Relaxed structures: FeCoGe4

In FeCoGe4, a fraction x of the Co atoms was replaced by Ni. Every composition used one cell of 12 atoms with 2 of these sites, and the atoms and the lattice relaxed.

FeCoGe4 (Cmmm), spin-polarized, relaxed in r2SCAN:
{"group": "Cmmm", "cell": {"a": 8.117, "b": 8.136, "c": 3.012}, "sites": [["Co", "2c", 0, 0.5, 0.5], ["Fe", "2a", 0, 0, 0], ["Ge", "4h", 0.2168, 0, 0.5], ["Ge", "4i", 0, 0.2816, 0]]}

FeCoGe4 (Cmmm), spin-polarized, relaxed in HSE06 (doubtful):
{"group": "Cmmm", "cell": {"a": 8.125, "b": 8.142, "c": 3.044}, "sites": [["Co", "2c", 0, 0.5, 0.5], ["Fe", "2a", 0, 0, 0], ["Ge", "4g", 0.217, 0.5, 0], ["Ge", "4j", 0, 0.2189, 0.5]]}

Fe2CoNiGe8 (Immm), spin-polarized, relaxed in HSE06 (doubtful):
{"group": "Immm", "cell": {"a": 6.198, "b": 8.072, "c": 8.08}, "sites": [["Co", "2c", 0, 0, 0.5], ["Fe", "4e", 0.2478, 0, 0], ["Ge", "4i", 0, 0, 0.2196], ["Ge", "4j", 0, 0.5, 0.2836], ["Ge", "8n", 0.2455, 0.2151, 0.5], ["Ni", "2d", 0, 0.5, 0]]}

FeNiGe4 (Cmmm), spin-polarized, relaxed in r2SCAN:
{"group": "Cmmm", "cell": {"a": 8.027, "b": 8.046, "c": 3.142}, "sites": [["Fe", "2a", 0, 0, 0], ["Ge", "4h", 0.2138, 0, 0.5], ["Ge", "4i", 0, 0.2849, 0], ["Ni", "2c", 0, 0.5, 0.5]]}

FeNiGe4 (Cmmm), spin-polarized, relaxed in HSE06:
{"group": "Cmmm", "cell": {"a": 8.042, "b": 8.076, "c": 3.109}, "sites": [["Fe", "2a", 0, 0, 0], ["Ge", "4h", 0.215, 0, 0.5], ["Ge", "4i", 0, 0.2838, 0], ["Ni", "2c", 0, 0.5, 0.5]]}
